Relaxed structures: Ti3Pt2NiSi3

The Ni and Pt atoms of Ti3Pt2NiSi3 were arranged in different patterns on the sites that they share. All patterns used one cell of 18 atoms with 6 of these sites, and the atoms and the lattice relaxed.

Ti3Pt2NiSi3 (Imm2), relaxed in HSE06 (VASP):
{"group": "Imm2", "cell": {"a": 4.056, "b": 12.164, "c": 5.765}, "sites": [["Ni", "2a", 0, 0, 0.2495], ["Pt", "4d", 0, 0.3345, 0.2502], ["Si", "2b", 0, 0.5, 0.993], ["Si", "4d", 0, 0.1632, 0.0042], ["Ti", "2b", 0, 0.5, 0.5194], ["Ti", "4d", 0, 0.161, 0.4895]]}

Ti3Pt2NiSi3 (Imm2), relaxed in PBEsol (VASP):
{"group": "Imm2", "cell": {"a": 4.049, "b": 12.149, "c": 5.763}, "sites": [["Ni", "2b", 0, 0.5, 0.2498], ["Pt", "4d", 0, 0.1654, 0.2501], ["Si", "2a", 0, 0, 0.9917], ["Si", "4d", 0, 0.3372, 0.0049], ["Ti", "2a", 0, 0, 0.5191], ["Ti", "4d", 0, 0.3389, 0.4897]]}

Ti3Pt2NiSi3 (Cc), relaxed in PBEsol (VASP):
{"group": "Cc", "cell": {"a": 7.024, "b": 12.182, "c": 7.025, "beta": 109.35}, "sites": [["Ni", "4a", 0.2072, 0.0819, 0.8727], ["Pt", "4a", 0.2066, 0.4166, 0.8725], ["Pt", "4a", 0.2069, 0.2488, 0.3725], ["Si", "4a", 0.0738, 0.4171, 0.4951], ["Si", "4a", 0.0846, 0.2465, 0.9958], ["Si", "4a", 0.0864, 0.0802, 0.501], ["Ti", "4a", 0.3239, 0.0775, 0.2385], ["Ti", "4a", 0.3268, 0.2432, 0.7523], ["Ti", "4a", 0.3457, 0.4164, 0.2526]]}

Ti3Pt2NiSi3 (Cc), relaxed in r2SCAN (VASP):
{"group": "Cc", "cell": {"a": 7.061, "b": 12.244, "c": 7.061, "beta": 109.36}, "sites": [["Ni", "4a", 0.2073, 0.0818, 0.8727], ["Pt", "4a", 0.2066, 0.4166, 0.8725], ["Pt", "4a", 0.2069, 0.2488, 0.3725], ["Si", "4a", 0.0742, 0.4171, 0.4953], ["Si", "4a", 0.0844, 0.2468, 0.996], ["Si", "4a", 0.0862, 0.0803, 0.5006], ["Ti", "4a", 0.3238, 0.0774, 0.2383], ["Ti", "4a", 0.3267, 0.2431, 0.7524], ["Ti", "4a", 0.3459, 0.4163, 0.2527]]}

Ti3Pt2NiSi3 (Cm), relaxed in PBEsol (VASP):
{"group": "Cm", "cell": {"a": 7.03, "b": 12.171, "c": 7.034, "beta": 109.48}, "sites": [["Ni", "4b", 0.2022, 0.3333, 0.6281], ["Pt", "2a", 0.2014, 0.5, 0.127], ["Pt", "2a", 0.2023, 0, 0.6279], ["Pt", "4b", 0.202, 0.1682, 0.127], ["Si", "2a", 0.3236, 0.5, 0.5093], ["Si", "2a", 0.3266, 0, 0.0007], ["Si", "4b", 0.3231, 0.3333, 0.9909], ["Si", "4b", 0.332, 0.1697, 0.5092], ["Ti", "2a", 0.0775, 0, 0.2514], ["Ti", "2a", 0.0856, 0.5, 0.7443], ["Ti", "4b", 0.0687, 0.1723, 0.7443], ["Ti", "4b", 0.0815, 0.3338, 0.2674]]}

Ti3Pt2NiSi3 (Cm), relaxed in r2SCAN (VASP):
{"group": "Cm", "cell": {"a": 7.066, "b": 12.234, "c": 7.07, "beta": 109.48}, "sites": [["Ni", "4b", 0.4567, 0.3333, 0.3718], ["Pt", "2a", 0.4566, 0, 0.3721], ["Pt", "2a", 0.4576, 0.5, 0.8731], ["Pt", "4b", 0.4569, 0.1681, 0.8731], ["Si", "2a", 0.3322, 0, 0.9995], ["Si", "2a", 0.335, 0.5, 0.4909], ["Si", "4b", 0.3271, 0.1695, 0.491], ["Si", "4b", 0.3358, 0.3332, 0.0088], ["Ti", "2a", 0.0731, 0, 0.2557], ["Ti", "2a", 0.0814, 0.5, 0.7487], ["Ti", "4b", 0.0774, 0.1662, 0.7326], ["Ti", "4b", 0.0903, 0.3276, 0.2557]]}
